Relaxed structures: Mg2Cd2SeTe3

The amount of In in Mg2Cd2SeTe3 was varied, by putting it in place of one Cd atom (site 2 of 2) in cells of 32 and 16 atoms. In each cell the atoms and the lattice relaxed.

Mg2Cd2SeTe3 (Cm), relaxed in PBEsol (VASP):
{"group": "Cm", "cell": {"a": 16.578, "b": 4.503, "c": 7.762, "beta": 117.8}, "sites": [["Cd", "2a", 0.242, 0, 0.9037], ["Cd", "2a", 0.4988, 0.5, 0.3429], ["Mg", "2a", 0.0107, 0.5, 0.8275], ["Mg", "2a", 0.2501, 0.5, 0.4251], ["Se", "2a", 0.0598, 0, 0.7286], ["Te", "2a", 0.062, 0.5, 0.2274], ["Te", "2a", 0.3072, 0.5, 0.1435], ["Te", "2a", 0.3195, 0, 0.6513]]}

Mg2Cd2SeTe3 (Cm), relaxed in LDA (CP2K):
{"group": "Cm", "cell": {"a": 16.521, "b": 4.48, "c": 7.717, "beta": 117.7}, "sites": [["Cd", "2a", 0.241, 0, 0.9056], ["Cd", "2a", 0.4997, 0.5, 0.3435], ["Mg", "2a", 0.009, 0.5, 0.8255], ["Mg", "2a", 0.2507, 0.5, 0.4245], ["Se", "2a", 0.06, 0, 0.7277], ["Te", "2a", 0.0626, 0.5, 0.2277], ["Te", "2a", 0.3085, 0.5, 0.1435], ["Te", "2a", 0.3184, 0, 0.6519]]}

In substituting for Cd (site 2 of 2) in Mg2Cd2SeTe3 (Cm), 12.5% In, relaxed in r2SCAN (VASP):
32
Lattice="-3.6262 -4.5197 6.9801 -3.6262 4.5197 6.9801 -13.0734 4.5197 -7.0093" pbc="T T T"
Mg -11.036 4.52 -2.918
Cd -7.124 2.276 -2.411
Te -12.939 4.52 -0.906
Cd -4.386 0 0.532
Cd -12.723 2.226 0.723
Cd -12.723 6.813 0.723
Mg -9.091 0 1.216
Mg -9.156 4.52 1.208
Se -1.921 0 1.619
Se -10.299 2.241 1.903
Te -6.528 0 2.399
Te -14.959 2.255 2.472
Te -14.959 6.785 2.472
Mg -6.281 -2.254 3.994
Mg -6.281 2.254 3.994
Mg -14.63 4.52 4.041
In -2.309 0 4.411
Cd -10.75 2.244 4.569
Cd -19.081 4.52 4.565
Te -3.889 -2.262 5.408
Te -12.247 0 5.411
Te -3.889 2.262 5.408
Te -12.216 4.52 5.405
Te -8.259 -2.217 5.921
Te -8.259 2.217 5.921
Te -16.613 4.52 5.978
Cd -8.01 0 7.657
Mg -4.379 -2.225 8.166
Mg -4.379 2.225 8.166
Se -5.599 0 8.886
Se -13.925 2.279 8.883
Te -10.228 0 9.415

In substituting for Cd (site 2 of 2) in Mg2Cd2SeTe3 (Cm), 12.5% In, relaxed in PBEsol (VASP):
32
Lattice="-3.6075 -4.4997 6.9372 -3.6075 4.4997 6.9372 -12.9731 4.4997 -6.9491" pbc="T T T"
Mg -10.937 4.5 -2.911
Cd -7.06 2.265 -2.38
Te -12.838 4.5 -0.898
Cd -4.36 0 0.53
Cd -12.636 2.217 0.717
Cd -12.636 6.783 0.717
Mg -9.046 0 1.215
Mg -9.12 4.5 1.201
Se -1.934 0 1.658
Se -10.25 2.232 1.912
Te -6.482 0 2.375
Te -14.849 2.249 2.446
Te -14.849 6.75 2.446
Mg -6.233 -2.246 3.965
Mg -6.233 2.246 3.965
Mg -14.509 4.5 4.017
In -2.305 0 4.411
Cd -10.668 2.235 4.557
Cd -18.932 4.5 4.566
Te -3.849 -2.26 5.382
Te -12.142 0 5.382
Te -3.849 2.26 5.382
Te -12.107 4.5 5.382
Te -8.199 -2.208 5.9
Te -8.199 2.208 5.9
Te -16.486 4.5 5.955
Cd -7.971 0 7.613
Mg -4.38 -2.211 8.126
Mg -4.38 2.211 8.126
Se -13.857 2.268 8.849
Se -5.595 0 8.852
Te -10.173 0 9.345

In substituting for Cd (site 2 of 2) in Mg2Cd2SeTe3 (Cm), 25% In, relaxed in r2SCAN (VASP):
16
Lattice="8.3573 2.265 0.0024 4.7148 -2.2536 7.0484 3.6381 -4.5256 -7.0527" pbc="T T T"
Se 10.067 -2.263 -5.334
Te 5.438 -2.269 -4.571
Mg 5.682 -4.52 -2.946
In 9.579 -2.256 -2.558
Te 8.082 -4.573 -1.547
Te 8.058 0.043 -1.548
Te 12.089 -2.212 -0.968
Te 3.718 -0.03 -1.019
Cd 12.32 -4.526 0.617
Cd 3.995 -2.241 0.738
Mg 7.609 -4.5 1.221
Mg 7.61 -0.013 1.224
Se 6.41 -2.253 1.95
Te 10.124 0.019 2.502
Mg 10.394 -2.254 4.071
Cd 5.968 -2.271 4.63

In substituting for Cd (site 2 of 2) in Mg2Cd2SeTe3 (Cm), 25% In, relaxed in PBEsol (VASP):
16
Lattice="8.2976 2.2572 -0.0083 4.6716 -2.2439 6.9922 3.6205 -4.5075 -7.0073" pbc="T T T"
Se 9.981 -2.251 -5.272
Te 5.415 -2.259 -4.564
Mg 5.647 -4.504 -2.944
In 9.491 -2.249 -2.532
Te 8.04 -4.573 -1.544
Te 8.023 0.06 -1.547
Te 11.996 -2.202 -0.982
Te 3.708 -0.027 -1.008
Cd 12.231 -4.501 0.588
Cd 3.963 -2.234 0.716
Mg 7.539 -4.482 1.21
Mg 7.534 -0.012 1.208
Se 6.345 -2.245 1.937
Te 10.052 0.02 2.448
Mg 10.324 -2.241 4.015
Cd 5.943 -2.26 4.591
